Relaxed structures: HfNb2C2

In HfNb2C2, a fraction x of the Nb atoms was replaced by Ta. Every composition used one cell of 10 atoms with 4 of these sites, and the atoms and the lattice relaxed.

HfNb2C2 (C2/m), relaxed in mBEEF (VASP):
{"group": "C2/m", "cell": {"a": 5.392, "b": 9.8, "c": 3.199, "beta": 126.36}, "sites": [["C", "4h", 0, 0.1649, 0.5], ["Hf", "2a", 0, 0, 0], ["Nb", "4g", 0, 0.3144, 0]]}

HfNb2C2 (C2/m), relaxed in r2SCAN+SOC (our DFT code):
{"group": "C2/m", "cell": {"a": 5.425, "b": 9.865, "c": 3.221, "beta": 126.4}, "sites": [["C", "4h", 0, 0.1654, 0.5], ["Hf", "2a", 0, 0, 0], ["Nb", "4g", 0, 0.315, 0]]}

HfNb2C2 (C2/m), relaxed in optB88-vdW (SIESTA):
{"group": "C2/m", "cell": {"a": 5.448, "b": 9.873, "c": 3.23, "beta": 126.34}, "sites": [["C", "4h", 0, 0.1654, 0.5], ["Hf", "2a", 0, 0, 0], ["Nb", "4g", 0, 0.316, 0]]}

Hf2TaNb3C4 (C2), relaxed in PBEsol (our DFT code):
{"group": "C2", "cell": {"a": 5.391, "b": 9.776, "c": 5.39, "beta": 107.26}, "sites": [["C", "4c", 0.2487, 0.6663, 0.7487], ["C", "4c", 0.2489, 0.8341, 0.2509], ["Hf", "2a", 0, 0.0002, 0], ["Hf", "2b", 0, 0.4994, 0.5], ["Nb", "2a", 0, 0.316, 0], ["Nb", "2a", 0, 0.6842, 0], ["Nb", "2b", 0, 0.1838, 0.5], ["Ta", "2b", 0, 0.8156, 0.5]]}

HfTaNbC2 (C2), relaxed in r2SCAN (our DFT code):
{"group": "C2", "cell": {"a": 5.409, "b": 9.853, "c": 3.215, "beta": 126.45}, "sites": [["C", "2b", 0, 0.1668, 0.5], ["C", "2b", 0, 0.8343, 0.5], ["Hf", "2a", 0, 0.9996, 0], ["Nb", "2a", 0, 0.6837, 0], ["Ta", "2a", 0, 0.3155, 0]]}

HfTaNbC2 (C2), relaxed in PBEsol (our DFT code):
{"group": "C2", "cell": {"a": 5.384, "b": 9.768, "c": 3.194, "beta": 126.38}, "sites": [["C", "2b", 0, 0.1669, 0.5], ["C", "2b", 0, 0.8339, 0.5], ["Hf", "2a", 0, 0.9997, 0], ["Nb", "2a", 0, 0.6834, 0], ["Ta", "2a", 0, 0.3161, 0]]}

HfTaNbC2 (C2), relaxed in mBEEF (VASP):
{"group": "C2", "cell": {"a": 5.373, "b": 9.783, "c": 3.191, "beta": 126.41}, "sites": [["C", "2b", 0, 0.1661, 0.5], ["C", "2b", 0, 0.8349, 0.5], ["Hf", "2a", 0, 0.9997, 0], ["Nb", "2a", 0, 0.6845, 0], ["Ta", "2a", 0, 0.3148, 0]]}

HfTaNbC2 (C2), relaxed in r2SCAN+SOC (our DFT code):
{"group": "C2", "cell": {"a": 5.408, "b": 9.843, "c": 3.214, "beta": 126.44}, "sites": [["C", "2a", 0, 0.1668, 0], ["C", "2a", 0, 0.8343, 0], ["Hf", "2b", 0, 0.9996, 0.5], ["Nb", "2b", 0, 0.6836, 0.5], ["Ta", "2b", 0, 0.3157, 0.5]]}

HfTaNbC2 (C2), relaxed in HISS (our DFT code):
{"group": "C2", "cell": {"a": 5.369, "b": 9.838, "c": 3.2, "beta": 126.56}, "sites": [["C", "2b", 0, 0.1667, 0.5], ["C", "2b", 0, 0.834, 0.5], ["Hf", "2a", 0, 0.9996, 0], ["Nb", "2a", 0, 0.6848, 0], ["Ta", "2a", 0, 0.3149, 0]]}

HfTaNbC2 (C2), relaxed in HSE06 (our DFT code):
{"group": "C2", "cell": {"a": 5.387, "b": 9.859, "c": 3.208, "beta": 126.52}, "sites": [["C", "2b", 0, 0.1667, 0.5], ["C", "2b", 0, 0.8341, 0.5], ["Hf", "2a", 0, 0.9996, 0], ["Nb", "2a", 0, 0.6848, 0], ["Ta", "2a", 0, 0.3149, 0]]}

HfTaNbC2 (C2), relaxed in optB88-vdW (SIESTA):
{"group": "C2", "cell": {"a": 5.433, "b": 9.853, "c": 3.224, "beta": 126.38}, "sites": [["C", "2b", 0, 0.167, 0.5], ["C", "2b", 0, 0.8342, 0.5], ["Hf", "2a", 0, 0.9997, 0], ["Nb", "2a", 0, 0.6825, 0], ["Ta", "2a", 0, 0.3166, 0]]}

Hf2Ta3NbC4 (C2), relaxed in PBEsol (our DFT code):
{"group": "C2", "cell": {"a": 5.38, "b": 9.76, "c": 5.378, "beta": 107.2}, "sites": [["C", "4c", 0.2487, 0.8334, 0.2487], ["C", "4c", 0.2489, 0.667, 0.7509], ["Hf", "2a", 0, 0.0003, 0], ["Hf", "2b", 0, 0.4994, 0.5], ["Nb", "2b", 0, 0.1828, 0.5], ["Ta", "2a", 0, 0.3168, 0], ["Ta", "2a", 0, 0.6833, 0], ["Ta", "2b", 0, 0.8165, 0.5]]}

HfTa2C2 (C2/m), relaxed in r2SCAN (our DFT code):
{"group": "C2/m", "cell": {"a": 5.392, "b": 9.837, "c": 3.209, "beta": 126.5}, "sites": [["C", "4h", 0, 0.167, 0.5], ["Hf", "2a", 0, 0, 0], ["Ta", "4g", 0, 0.3167, 0]]}

HfTa2C2 (C2/m), relaxed in PBEsol (our DFT code):
{"group": "C2/m", "cell": {"a": 5.372, "b": 9.754, "c": 3.19, "beta": 126.41}, "sites": [["C", "4h", 0, 0.1671, 0.5], ["Hf", "2a", 0, 0, 0], ["Ta", "4g", 0, 0.3172, 0]]}
